Relaxed structures: YPtSb

In YPtSb, a fraction x of the Y atoms was replaced by Sc. Every composition used one cell of 12 atoms with 4 of these sites, and the atoms and the lattice relaxed.

Y3ScPt4Sb4 (P-43m), relaxed in LDA (GPAW):
{"group": "P-43m", "cell": {"a": 6.417}, "sites": [["Pt", "4e", 0.2574, 0.2574, 0.2574], ["Sb", "1a", 0, 0, 0], ["Sb", "3c", 0, 0.5, 0.5], ["Sc", "1b", 0.5, 0.5, 0.5], ["Y", "3d", 0, 0, 0.5]]}

YScPt2Sb2 (P-4m2), relaxed in PBEsol (VASP):
{"group": "P-4m2", "cell": {"a": 4.542, "c": 6.427}, "sites": [["Pt", "2g", 0, 0.5, 0.7376], ["Sb", "1a", 0, 0, 0], ["Sb", "1c", 0.5, 0.5, 0.5], ["Sc", "1d", 0, 0, 0.5], ["Y", "1b", 0.5, 0.5, 0]]}

YScPt2Sb2 (P-4m2), relaxed in LDA (GPAW):
{"group": "P-4m2", "cell": {"a": 4.499, "c": 6.367}, "sites": [["Pt", "2g", 0, 0.5, 0.7374], ["Sb", "1a", 0, 0, 0], ["Sb", "1c", 0.5, 0.5, 0.5], ["Sc", "1d", 0, 0, 0.5], ["Y", "1b", 0.5, 0.5, 0]]}

YSc3Pt4Sb4 (P-43m), relaxed in LDA (GPAW):
{"group": "P-43m", "cell": {"a": 6.309}, "sites": [["Pt", "4e", 0.2555, 0.2555, 0.7445], ["Sb", "1b", 0.5, 0.5, 0.5], ["Sb", "3d", 0, 0, 0.5], ["Sc", "3c", 0, 0.5, 0.5], ["Y", "1a", 0, 0, 0]]}

ScPtSb (F-43m), relaxed in LDA (GPAW):
{"group": "F-43m", "cell": {"a": 6.252}, "sites": [["Pt", "4c", 0.25, 0.25, 0.25], ["Sb", "4a", 0, 0, 0], ["Sc", "4b", 0, 0, 0.5]]}
